Relaxed structures: CSi3

In CSi3, one Si atom in 21 (next to 3 C) was replaced by P, As or In. All runs used one cell of 28 atoms, in which the atoms and the lattice relaxed.

P substituting for Si (next to 3 C) in CSi3 (R3m), 1 in 21, relaxed in PBE (VASP):
28
Lattice="3.3643 4.151 5.852 5.043 -1.0578 -5.8363 -1.6815 5.1246 -5.8087" pbc="T T T"
Si 3.379 4.085 -9.139
C 3.358 4.248 -7.224
Si 1.708 3.049 -6.691
P 5.051 3.396 -6.723
Si 3.301 6.186 -6.743
Si 3.384 -0.006 -4.448
Si 5.042 3.231 -4.439
Si -0.014 6.197 -4.442
Si 3.356 6.208 -4.384
Si 1.621 3.13 -4.328
Si 6.765 6.23 -4.329
Si 3.376 2.03 -3.453
Si 1.657 5.167 -3.317
Si 5.054 5.166 -3.307
Si 3.383 8.207 -3.341
C -0.007 1.408 -1.602
C 3.335 2.041 -1.536
C 6.652 1.991 -1.494
C 5.074 5.116 -1.415
C 1.671 5.351 -1.402
C 3.441 8.188 -1.433
Si 1.659 0.881 -0.993
Si 6.757 3.943 -0.95
Si 3.348 4.112 -0.945
Si 1.706 7.273 -0.878
Si 3.366 4.121 1.371
Si 1.649 3.079 2.41
Si 3.351 6.059 2.499

As substituting for Si (next to 3 C) in CSi3 (R3m), 1 in 21, relaxed in PBE (VASP):
{"group": "R3", "cell": {"a": 9.209, "c": 17.495}, "sites": [["As", "3a", 0, 0, 0.4636], ["C", "3a", 0, 0, 0.1069], ["C", "9b", 0.0388, 0.8053, 0.7719], ["C", "9b", 0.1077, 0.3839, 0.1065], ["Si", "3a", 0, 0, 0.6031], ["Si", "3a", 0, 0, 0.998], ["Si", "9b", 0.0452, 0.807, 0.6624], ["Si", "9b", 0.0464, 0.8152, 0.2745], ["Si", "9b", 0.0478, 0.8182, 0.1386], ["Si", "9b", 0.1355, 0.4186, 0.0001], ["Si", "9b", 0.1379, 0.437, 0.4693], ["Si", "9b", 0.1465, 0.4302, 0.6029]]}

In substituting for Si (next to 3 C) in CSi3 (R3m), 1 in 21, relaxed in PBE (VASP):
{"group": "R3", "cell": {"a": 9.128, "c": 17.8}, "sites": [["C", "3a", 0, 0, 0.3226], ["C", "9b", 0.0547, 0.2708, 0.9921], ["C", "9b", 0.1362, 0.7089, 0.3217], ["In", "3a", 0, 0, 0.9573], ["Si", "3a", 0, 0, 0.4314], ["Si", "3a", 0, 0, 0.8152], ["Si", "9b", 0.0389, 0.2339, 0.6264], ["Si", "9b", 0.0514, 0.248, 0.0978], ["Si", "9b", 0.0521, 0.2383, 0.4937], ["Si", "9b", 0.1383, 0.713, 0.4291], ["Si", "9b", 0.1475, 0.7155, 0.8229], ["Si", "9b", 0.1499, 0.7161, 0.9574]]}
